Computed properties of La2NiCuGe2 (P-6m2)

The starting structure is a calculated one from the Open Quantum Materials Database.

Method
Structure relaxed by r2SCAN in our DFT code. Also run on that structure: the hybrid HSE06 (our DFT code) and the hybrid HISS+SOC (our DFT code). Relaxed separately: PBEsol (our DFT code).

Computing times, on virtual CPUs of a shared AMD EPYC server
Method | k-points | One run
r2SCAN (our DFT code) | 11×11×5 | 62 s on 1 CPU
r2SCAN (VASP) | 11×11×5 | not given
PBEsol (our DFT code) | 11×11×5 | 31 s on 1 CPU
MS1 (VASP) | 11×11×5 | not given
r2SCAN+rVV10 (our DFT code) | 11×11×5 | 47 s on 1 CPU
HSE06 (our DFT code) | 10×10×5 | 65 s on 8 CPUs
HISS+SOC (our DFT code) | 10×10×5 | 4.7 min on 16 CPUs
PBEsol+DMFT (w2dynamics) | 10×10×4 | not given
One run is the wall time to compute the 6-atom cell from scratch, at fixed geometry with those k-points, plus any analysis of its bands, orbitals and charges, which differs between methods. DMFT's k-points and times are for primitive cells, which can have fewer atoms, and one run covers its bands and all the iterations of its loop.

The properties listed below are for a state with no moment on Ni. HSE06 tends to make a metal's bands too wide and its moments too large, so a GGA is often nearer to measurement. HISS+SOC tends to make a metal's bands too wide and its moments too large, so a GGA is often nearer to measurement. HISS is a doubly range-separated hybrid on PBE, with exact exchange only at middle range. The density of states is a broadened average over interpolated bands, and can be 20% or more from the value at the Fermi level itself.

Structure
The crystal is hexagonal (P-6m2). Its primitive cell in POSCAR format:
La2NiCuGe2
1.0
4.1967 0 0
-2.0983 3.6344 0
0 0 8.5403
Ni Cu Ge La
1 1 2 2
Direct
0.3333 0.6667 0
0.6667 0.3333 0.5
0.3333 0.6667 0.5
0.6667 0.3333 0
0 0 0.2415
0 0 0.7585

Stability
At 0 K, PBEsol finds no imaginary vibration at the zone centre.

Properties
Property | Method and value
Formation energy (eV/atom) | r2SCAN gives −0.749, PBEsol gives −0.697
Volume per atom (Å³) | r2SCAN gives 21.71, PBEsol gives 20.97
Bulk modulus (GPa) | PBEsol gives 90
Density of states at E_F (states/eV per atom) | r2SCAN gives 0.55, HSE06 gives 0.30, PBEsol gives 0.66, HISS+SOC gives 0.27
Shear modulus (GPa) | PBEsol gives 37
Debye temperature from elasticity (K) | PBEsol gives 275
Highest phonon at Γ (cm⁻¹) | PBEsol gives 235

It has no band gap in r2SCAN. It has none in HSE06 or HISS+SOC either. Dynamical mean-field theory (PBEsol+DMFT in w2dynamics; U = 8.5 eV and J = 0.93 eV on Ni d; no 4f states) describes the paramagnet at 600 K. Such results depend on U and J. The paramagnet is a Fermi liquid. It has a mass enhancement of 1.1 and no large unscreened d moment.